Relaxed structures: CdAs2

One point defect at a time was put into CdAs2: As interstitial; Cd interstitial. The perfect cell has 24 atoms. Its lattice was held, and the atoms relaxed.

A neutral As interstitial in CdAs2 (I4122), 24-atom cell, relaxed in r2SCAN (VASP):
25
Lattice="-8.051 0 4.712 -8.051 0 -4.712 0 -8.051 4.712" pbc="T T T"
As -9.992 -0.626 -3.033
As -8.526 -2.227 -1.907
Cd -4.062 -0.026 -1.106
As -5.969 -4.539 -0.556
As -10.085 -3.552 -0.569
Cd -7.344 -0.707 0
As -11.601 -1.982 0.537
As -3.512 -2.081 0.556
Cd -8.025 -3.989 1.106
As -6.078 -7.599 1.836
As -10.156 -0.506 1.838
Cd -12.101 -3.994 2.291
Cd -4.057 -4 2.421
As -7.545 -5.946 2.874
As -8.503 -1.973 2.876
Cd -11.673 -7.801 3.597
As -10.06 -3.505 3.964
As -6.069 -4.5 4.175
As -9.25 -6.852 4.712
Cd -8.018 -0.033 4.712
As -4.499 -6.017 5.281
As -12.596 -6.041 5.46
Cd -8.301 -4.429 5.827
As -5.824 -7.576 6.619
As -7.425 -6.109 7.745

A neutral As interstitial in CdAs2 (I4122), 24-atom cell, relaxed in PBEsol (GPAW):
25
Lattice="-7.9424 0 4.6627 -7.9424 0 -4.6627 0 -7.9424 4.6627" pbc="T T T"
As -9.884 -0.584 -2.999
As -8.389 -2.18 -1.895
Cd -4.035 -0.06 -1.091
As -9.936 -3.54 -0.559
As -5.861 -4.446 -0.547
Cd -7.249 -0.693 0
Cd 0.001 -0.001 0
As -3.496 -2.081 0.547
As -11.471 -1.967 0.532
Cd -7.883 -3.907 1.091
As -6.006 -7.551 1.812
As -10.019 -0.477 1.832
Cd -11.93 -3.954 2.259
Cd -3.989 -3.954 2.404
As -7.465 -5.865 2.831
As -8.333 -1.937 2.851
Cd -11.559 -7.726 3.563
As -9.903 -3.494 3.906
As -5.975 -4.414 4.13
As -9.16 -6.725 4.663
As -4.403 -5.949 5.222
As -12.391 -5.981 5.419
Cd -8.159 -4.325 5.762
As -5.762 -7.496 6.558
As -7.359 -6.001 7.662

A neutral Cd interstitial in CdAs2 (I4122), 24-atom cell, relaxed in r2SCAN (VASP):
25
Lattice="-8.051 0 4.712 -8.051 0 -4.712 0 -8.051 4.712" pbc="T T T"
As -10.098 -0.477 -2.917
As -8.58 -2.036 -1.809
Cd -12.297 -0.223 -1.157
As -6.081 -4.482 -0.595
As -10.064 -3.544 -0.589
Cd -8.109 -7.995 0.021
Cd -7.83 -0.223 -0.021
As -11.548 -2.036 0.631
As -3.593 -1.96 0.596
Cd -8.074 -4.025 1.203
As -10.03 -0.477 1.739
As -6.038 -7.639 1.767
Cd -4.002 -4.025 2.331
Cd -12.096 -4.023 2.391
As -7.47 -6.029 2.941
As -8.484 -1.96 2.938
Cd -3.968 -7.995 3.513
Cd -10.064 -6.302 4.123
As -5.995 -4.482 4.129
As -10.064 -3.413 4.123
As -12.657 -6.029 5.305
As -4.493 -6.01 5.306
Cd -8.032 -4.023 5.855
As -6.038 -7.487 6.479
As -7.583 -6.01 7.652

A neutral Cd interstitial in CdAs2 (I4122), 24-atom cell, relaxed in PBEsol (GPAW):
25
Lattice="-7.9424 0 4.6627 -7.9424 0 -4.6627 0 -7.9424 4.6627" pbc="T T T"
As -9.98 -0.426 -2.861
As -8.447 -2.022 -1.806
Cd -12.181 -0.253 -1.119
As -6.012 -4.384 -0.592
As -9.928 -3.546 -0.583
Cd -8.03 -7.861 0.036
Cd -7.675 -0.253 -0.046
As -11.409 -2.022 0.64
As -3.597 -1.913 0.59
Cd -7.968 -3.965 1.203
As -5.957 -7.595 1.749
As -9.876 -0.426 1.695
Cd -3.946 -3.965 2.294
Cd -11.924 -3.983 2.387
As -7.386 -5.95 2.912
As -8.317 -1.913 2.907
Cd -3.884 -7.861 3.461
Cd -9.928 -6.249 4.08
As -5.902 -4.384 4.089
As -9.928 -3.364 4.08
As -12.47 -5.95 5.248
As -4.386 -5.923 5.254
Cd -7.932 -3.983 5.773
As -5.957 -7.4 6.411
As -7.527 -5.923 7.568
